Orthorhombic TaPtGe from first principles

TaPtGe was built from TiPtGe (Pnma) by replacing Ti by Ta.

Method
The geometry is from r2SCAN (our DFT code, 500 eV cutoff) under symmetry constraints. Single-point runs followed with the hybrid HSE03+SOC (our DFT code). Values from the hybrid HSE06 (our DFT code) and PBEsol (our DFT code) follow a separate relaxation.

Computing times, on virtual CPUs of a shared Intel Xeon server
Method | k-points | One run
r2SCAN (our DFT code) | 5×8×4 | 2.5 min on 1 CPU
PBEsol (our DFT code) | 5×8×4 | 97 s on 1 CPU
SCAN+rVV10 (VASP) | 5×8×4 | not given
r2SCAN+SOC (our DFT code) | 5×8×4 | 2.8 min on 2 CPUs
HSE03+SOC (our DFT code) | 5×8×4 | 4 min on 16 CPUs
HSE06 (our DFT code) | 5×8×4 | 94 s on 8 CPUs
One run is the wall time to compute the 12-atom cell from scratch, at fixed geometry with those k-points, plus any analysis of its bands, orbitals and charges, which differs between methods.

HSE06 tends to make a metal's bands too wide and its moments too large, so a GGA is often nearer to measurement. HSE03+SOC tends to make a metal's bands too wide and its moments too large, so a GGA is often nearer to measurement. HSE03 is the screened hybrid HSE with about the range that was first printed for it, which is shorter than HSE06's. The density of states is a broadened average over interpolated bands, and can be 20% or more from the value at the Fermi level itself.

Structure
data_TaPtGe
_symmetry_space_group_name_H-M 'Pnma'
_symmetry_Int_Tables_number 62
_cell_length_a 6.526
_cell_length_b 3.85
_cell_length_c 7.63
_cell_angle_alpha 90
_cell_angle_beta 90
_cell_angle_gamma 90
loop_
_atom_site_label
_atom_site_fract_x
_atom_site_fract_y
_atom_site_fract_z
Ta1 0.023 0.25 0.8427
Ge1 0.2753 0.25 0.1258
Pt1 0.1591 0.25 0.427

Properties
Property | r2SCAN | HSE06 | PBEsol | HSE03+SOC
Formation energy (eV/atom) | −0.441 | −0.566 | −0.467 | n/a
Volume per atom (Å³) | 15.98 | 15.87 | 15.70 | n/a
Bulk modulus (GPa) | 194 | n/a | 214 | n/a
Density of states within 0.4 eV of E_F (states/eV per atom) | 0.49 | 0.39 | 0.55 | 0.43
Shear modulus (GPa) | 34 | n/a | 40 | n/a
Debye temperature from elasticity (K) | 198 | n/a | 215 | n/a
Highest phonon at Γ (cm⁻¹) | n/a | n/a | 278 | n/a

It has no band gap in r2SCAN, and the states at the Fermi level are mainly Ta d and Pt d. It has none in HSE03+SOC or HSE06 either. The machine-learned potential PET-OMat-S disagrees on the shear modulus, giving 56 GPa.

Stability
At 0 K, PBEsol finds no imaginary vibration at the zone centre.